Computed properties of MnGaSi (Pnma)

This crystal was derived from MnAlSi (Pnma) by replacing Al by Ga.

How was it computed?
The geometry is from HSE06 (420 eV cutoff) under symmetry constraints. Values from r2SCAN and the machine-learned potential MACE-MPA-0 follow a separate relaxation.

Computing times, on virtual CPUs of a shared AMD EPYC server
Method | k-points | One run
HSE06 | 4×9×3 | 2.4 min on 2 CPUs
r2SCAN | 4×9×3 | 74 s on 1 CPU
r2SCAN+rVV10 | 4×9×3 | 44 s on 1 CPU
HSEsol | 3×6×2 | 1.7 min on 1 CPU
MACE-MPA-0 | n/a | under 1 s on 1 CPU
One run is the wall time to compute the 12-atom cell from scratch, at fixed geometry with those k-points, plus any analysis of its bands, orbitals and charges, which differs between methods. Semilocal runs correct the energies, forces and stresses of HSEsol for a coarse k-mesh, and a single run's time leaves them out.

The properties listed below are for a state with no moment on Mn. The formation energy's elemental references include antiferromagnetic fcc Mn.

Where are the atoms?
The crystal is orthorhombic (Pnma). Its primitive cell in extended XYZ format, in Å:
12
Lattice="6.0921 0 0 0 3.0346 0 0 0 7.7616" pbc="T T T"
Ga 3.829 0.759 0.65
Ga 2.263 2.276 7.112
Ga 5.309 2.276 4.531
Ga 0.783 0.759 3.231
Si 3.778 0.759 3.12
Si 2.314 2.276 4.642
Si 5.36 2.276 7.001
Si 0.732 0.759 0.761
Mn 3.807 0.759 5.778
Mn 2.285 2.276 1.984
Mn 5.331 2.276 1.897
Mn 0.761 0.759 5.864

What is known of its stability?
At 0 K, PBEsol in a DFT program finds no imaginary vibration at the zone centre. In HSE06 it is unstable against its elements.

What does the calculation predict?
Property | Method and value
Band gap (eV) | HSE06 gives 1.82, r2SCAN gives 0.62
Formation energy (eV/atom) | HSE06 gives 0.315, r2SCAN gives −0.071, MACE-MPA-0 gives −0.118
Volume per atom (Å³) | HSE06 gives 11.96, r2SCAN gives 12.05, MACE-MPA-0 gives 12.41
Bulk modulus (GPa) | MACE-MPA-0 gives 128
Shear modulus (GPa) | MACE-MPA-0 gives 77

In HSE06 the gap is indirect. PBEsol in a DFT program disagrees on the shear modulus, giving 134 GPa.